Relaxed structures: Ga5P4Sb

One point defect at a time was put into Ga5P4Sb: Ga vacancy (next to 3 P and 1 Sb); O interstitial. The perfect cell has 30 atoms. Its lattice was held, and the atoms relaxed.

A neutral Ga vacancy (next to 3 P and 1 Sb) in Ga5P4Sb (I-4), 30-atom cell, relaxed in r2SCAN:
29
Lattice="-8.8197 0 0 0 -8.8197 0 -4.4099 -4.4099 8.3767" pbc="T T T"
Ga -6.917 -5.334 0.1
Ga -1.958 -3.634 0.185
Sb -4.138 -8.27 1.016
P -7.951 -7.098 1.403
P -6.087 -3.431 1.371
P -0.912 -1.799 1.407
P -2.803 -5.528 1.476
Ga -9.773 -6.319 2.728
Ga -7.868 -2.542 2.677
Ga -2.574 -9.653 2.818
Ga -6.195 -7.835 2.824
Ga -4.403 -4.392 2.808
P -7.051 -9.681 4.145
P -3.589 -2.602 4.145
P -10.522 -7.991 4.245
P -5.284 -6.122 4.197
Sb -8.816 -4.411 4.227
Ga -5.437 -10.778 5.53
Ga -3.473 -6.968 5.478
Ga -8.806 -8.94 5.66
Ga -10.739 -3.38 5.69
Ga -6.927 -5.412 5.756
P -11.515 -5.255 6.942
Sb -4.453 -8.854 6.998
P -7.94 -7.159 7.012
P -6.23 -12.447 7.08
P -9.661 -10.672 7.107
Ga -9.701 -6.133 8.209
Ga -4.44 -4.454 8.363

A neutral Ga vacancy (next to 3 P and 1 Sb) in Ga5P4Sb (I-4), 30-atom cell, relaxed in PBEsol:
29
Lattice="-8.7932 0 0 0 -8.7932 0 -4.3966 -4.3966 8.3548" pbc="T T T"
Ga -6.884 -5.32 0.101
Ga -1.955 -3.632 0.187
Sb -4.101 -8.198 0.966
P -7.922 -7.081 1.396
P -2.808 -5.542 1.45
P -6.064 -3.414 1.368
P -0.919 -1.799 1.406
Ga -9.747 -6.307 2.714
Ga -7.846 -2.534 2.672
Ga -2.589 -9.617 2.799
Ga -6.159 -7.818 2.807
Ga -4.382 -4.381 2.795
P -7.028 -9.649 4.134
P -3.58 -2.592 4.137
P -10.489 -7.976 4.234
P -5.268 -6.1 4.185
Sb -8.795 -4.401 4.22
Ga -5.431 -10.757 5.52
Ga -3.458 -6.944 5.459
Ga -8.777 -8.92 5.648
Ga -10.706 -3.357 5.685
Ga -6.903 -5.394 5.75
P -11.487 -5.232 6.926
Sb -4.434 -8.832 6.977
P -7.917 -7.14 6.996
P -6.253 -12.395 7.095
P -9.591 -10.655 7.116
Ga -9.671 -6.103 8.193
Ga -4.439 -4.442 8.343

A neutral O interstitial in Ga5P4Sb (I-4), 30-atom cell, relaxed in r2SCAN:
31
Lattice="-8.8197 0 0 0 -8.8197 0 -4.4099 -4.4099 8.3767" pbc="T T T"
Ga -6.99 -5.428 0.117
Ga -1.914 -3.52 0.181
P -8.074 -7.158 1.339
P -6.222 -3.518 1.296
P -2.776 -5.337 1.414
P -0.929 -1.761 1.417
Sb -4.435 -8.827 1.488
Ga -9.852 -6.351 2.683
Ga -4.548 -4.348 2.69
Ga -7.922 -2.581 2.656
Ga -6.479 -7.922 2.848
Ga -2.547 -9.81 2.978
P -5.55 -6.07 3.969
P -7.075 -9.79 4.172
P -10.366 -8.087 4.231
O -4.105 -6.677 4.226
Sb -8.829 -4.49 4.168
P -3.547 -2.772 4.183
Ga -5.346 -10.774 5.439
Ga -8.715 -8.943 5.633
Ga -3.115 -7.159 5.688
Ga -6.972 -5.436 5.739
Ga -10.702 -3.531 5.688
P -6.182 -12.406 6.956
P -9.725 -10.616 6.996
Sb -4.471 -8.898 7.009
P -7.954 -7.162 7.027
P -11.494 -5.296 7.023
Ga -7.911 -11.418 8.271
Ga -9.747 -6.261 8.281
Ga -4.485 -4.48 8.348

A neutral O interstitial in Ga5P4Sb (I-4), 30-atom cell, relaxed in PBEsol:
31
Lattice="-8.7932 0 0 0 -8.7932 0 -4.3966 -4.3966 8.3548" pbc="T T T"
Ga -6.968 -5.411 0.122
Ga -1.914 -3.509 0.194
P -8.059 -7.133 1.331
P -6.206 -3.502 1.289
P -2.777 -5.323 1.416
P -0.931 -1.749 1.416
Sb -4.427 -8.796 1.492
Ga -7.899 -2.57 2.646
Ga -9.83 -6.331 2.674
Ga -4.537 -4.326 2.685
Ga -6.477 -7.896 2.843
Ga -2.539 -9.775 2.976
P -5.533 -6.053 3.953
P -7.051 -9.764 4.163
P -10.325 -8.06 4.221
O -4.083 -6.691 4.178
Sb -8.786 -4.485 4.157
P -3.526 -2.766 4.17
Ga -5.323 -10.744 5.422
Ga -8.681 -8.919 5.624
Ga -3.105 -7.138 5.673
Ga -6.936 -5.43 5.736
Ga -10.66 -3.521 5.672
P -6.165 -12.364 6.938
P -9.7 -10.581 6.978
Sb -4.465 -8.869 6.996
P -7.929 -7.143 7.014
P -11.465 -5.274 7.003
Ga -7.889 -11.382 8.247
Ga -9.72 -6.235 8.255
Ga -4.476 -4.466 8.323
